Crystal record: SnGeC4 (Cm)

This crystal was built from SnGeSi4 (Cm; itself made from Si by substitution) by replacing Si by C.

We optimised the atoms and lattice with plane-wave r2SCAN in VASP, keeping the symmetry. We then ran RPA@r2SCAN (VASP) on the result. For comparison we relaxed it with the machine-learned potential PET-OMAD-S.

Computing times, on virtual CPUs of a shared Intel Xeon server
Method | k-points | One run
r2SCAN (VASP) | 12×10×12 | not given
r2SCAN (GPAW) | 12×10×12 | 13 min on 8 CPUs
MS1 (VASP) | 12×10×12 | not given
HSE06 (VASP) | 7×5×7 | not given
RPA@r2SCAN (VASP) | n/a | not given
PET-OMAD-S | n/a | under 1 s on 1 CPU
One run is the wall time to compute the 6-atom cell from scratch, at fixed geometry with those k-points, plus any analysis of its bands, orbitals and charges, which differs between methods. The RPA's time for a cell covers about twenty starts of its program, on the primitive cell and several k-meshes, which count as one run.

The cell's proportions changed by 60% as it relaxed. A machine-learned potential finds that this structure, once disturbed, distorts and gains at least 99 meV per atom. The formation energy's elemental references include diamond-cubic C. The RPA's numerical error is about 5 meV per atom in a crystal with a clear gap and 15 in one without, or at times three times that, so it doesn't resolve smaller differences. The density of states is a broadened average over interpolated bands, and can be 20% or more from the value at the Fermi level itself.

The crystal is monoclinic, Cm (No. 8), with a = 9.180 Å, b = 2.756 Å, c = 5.973 Å, β = 107.2°. Its sites are C 2a (0.532, 0, 0.367), 2a (0.965, 0, 0.392), 2a (0.824, 0, 0.465), 2a (0.676, 0, 0.307); Ge 2a (0.358, 0, 0.740); Sn 2a (0.144, 0, 0.979).

At 0 K, PET-OMAD-S finds almost no stiffness against one strain. In r2SCAN it is unstable against its elements.

Property | Method and value
Formation energy (eV/atom) | r2SCAN gives 0.780, RPA@r2SCAN gives 0.823, PET-OMAD-S gives 0.778
Volume per atom (Å³) | r2SCAN gives 12.03, PET-OMAD-S gives 11.83
Density of states at E_F (states/eV per atom) | r2SCAN gives 0.17

It has no band gap in r2SCAN.